Crystal record: LaZr2CoIr (Cmcm)

This crystal was modelled from LaTi2Ir2 (I4/mmm) by replacing 50% of the Ir by Co in an ordered pattern, then replacing Ti by Zr.

The DFT code relaxed the cell in r2SCAN, with the DFT code's soft PAW datasets, plane waves to 500 eV, Gaussian smearing of 0.1 eV. A copy was also relaxed with the hybrid HSE06, PBEsol and the machine-learned potential MACE-MPA-0.

Computing times, on virtual CPUs of a shared AMD EPYC server
Method | k-points | One run
r2SCAN | 6×6×6 | 2.4 min on 1 CPU
PBEsol | 6×6×6 | 87 s on 1 CPU
r2SCAN+rVV10 | 6×6×6 | 1.8 min on 2 CPUs
HSE06 | 6×6×6 | 85 s on 8 CPUs
MACE-MPA-0 | n/a | under 1 s on 1 CPU
One run is the wall time to compute the 10-atom cell from scratch, at fixed geometry with those k-points, plus any analysis of its bands, orbitals and charges, which differs between methods.

The properties listed below are for a state with no moment on Co. HSE06 tends to make a metal's bands too wide and its moments too large, so a GGA is often nearer to measurement. The density of states is a broadened average over interpolated bands, and can be 20% or more from the value at the Fermi level itself.

The crystal is orthorhombic (Cmcm). Its primitive cell in POSCAR format:
LaZr2CoIr
1.0
4.5253 4.5253 0
4.5199 -4.5199 0
-2.2626 -2.2626 -5.2429
Zr La Ir Co
4 2 2 2
Direct
0.9955 0.75 0.5
0.5045 0.25 0.5
0.5045 0.75 0.5
0.9955 0.25 0.5
0.0009 0 0.0019
0.4991 0.5 0.9981
0.1071 0.5 0.2143
0.3929 0 0.7857
0.626 0 0.2519
0.874 0.5 0.7481

Property | r2SCAN | HSE06 | PBEsol | MACE-MPA-0
Formation energy (eV/atom) | −0.477 | −0.399 | −0.463 | −0.453
Volume per atom (Å³) | 21.45 | 21.25 | 20.82 | 21.74
Bulk modulus (GPa) | n/a | n/a | 121 | 102
Density of states at E_F (states/eV per atom) | 0.71 | 0.58 | 0.72 | n/a
Shear modulus (GPa) | n/a | n/a | 34 | 21
Debye temperature from elasticity (K) | n/a | n/a | 235 | 187
Highest phonon at Γ (cm⁻¹) | 246 | n/a | 252 | 205

It has no band gap in r2SCAN, and the states at the Fermi level are mainly Zr d and La d. It has none in HSE06 either.

At 0 K, r2SCAN finds no imaginary vibration at the zone centre.